Computed properties of GaAsTe2 (R-3m)

This crystal was built from GaBiTe2 (R-3m) by replacing Bi by As.

Method
We optimised the atoms and lattice with plane-wave r2SCAN in VASP, keeping the symmetry. For comparison we relaxed it with PBEsol (VASP), the machine-learned potential PET-OMat-S and MS2 (GPAW).

Computing times, on virtual CPUs of a shared Intel Xeon server
Method | k-points | One run
r2SCAN (VASP) | 11×11×11 | not given
PBEsol (VASP) | 11×11×11 | not given
MS2 (GPAW) | 11×11×11 | 4 min on 8 CPUs
MS0 (VASP) | 11×11×11 | not given
HSE06 (VASP) | 6×6×6 | not given
PET-OMat-S | n/a | under 1 s on 1 CPU
One run is the wall time to compute the 4-atom cell from scratch, at fixed geometry with those k-points, plus any analysis of its bands, orbitals and charges, which differs between methods.

Optical values are for the mean permittivity over polarisations, from direct transitions, broadened by 0.1 eV or more, and lack excitons, local fields and phonons. They have a k-mesh of their own (20×20×20), which can leave them a few per cent off. Free electrons have Gaussian fillings of 0.2 eV here, and an assumed damping of 0.1 eV. In tests on known metals, the reflectance of orange or red light was typically 5 points off, but up to 30 in coloured ones such as copper and gold. In tests on known crystals, the index and extinction at 193 nm were typically 0.1 off, and at times 0.6. The Fermi velocity is from interpolated bands, which at times puts it 10 to 20% too low. The density of states is a broadened average over interpolated bands, and can be 20% or more from the value at the Fermi level itself.

Structure
{"space_group": "R-3m (No. 166, hexagonal axes)", "abc_angstrom": [4.188, 4.188, 20.586], "angles": [90, 90, 120], "sites": [["Ga", "3b", 0, 0, 0.5], ["Te", "6c", 0, 0, 0.2516], ["As", "3a", 0, 0, 0]]}

Properties
Property | r2SCAN | PBEsol | PET-OMat-S | MS2
Formation energy (eV/atom) | −0.033 | −0.074 | −0.090 | −0.074
Volume per atom (Å³) | 26.06 | 25.30 | 26.42 | 24.83
Reflectance at 589 nm (%) | 79.2 | 83.0 | n/a | n/a
Refractive index at 589 nm | 2.60 | 2.14 | n/a | n/a
Extinction coefficient at 193 nm | 1.40 | 2.02 | n/a | n/a
Bulk modulus (GPa) | n/a | 49 | 46 | n/a
Density of states at E_F (states/eV per atom) | 0.18 | 0.20 | n/a | 0.21
Shear modulus (GPa) | n/a | 34 | 26 | n/a
Debye temperature from elasticity (K) | n/a | 256 | 225 | n/a
Highest phonon at Γ (cm⁻¹) | n/a | 156 | 145 | n/a
Mean Fermi velocity (10⁵ m/s) | 5.5 | 5.4 | n/a | 5.6

It has no band gap in r2SCAN, and the states at the Fermi level are mainly As p and Te p.

Stability
At 0 K, PBEsol finds it unstable, with imaginary vibration at the zone centre (down to 60i cm⁻¹).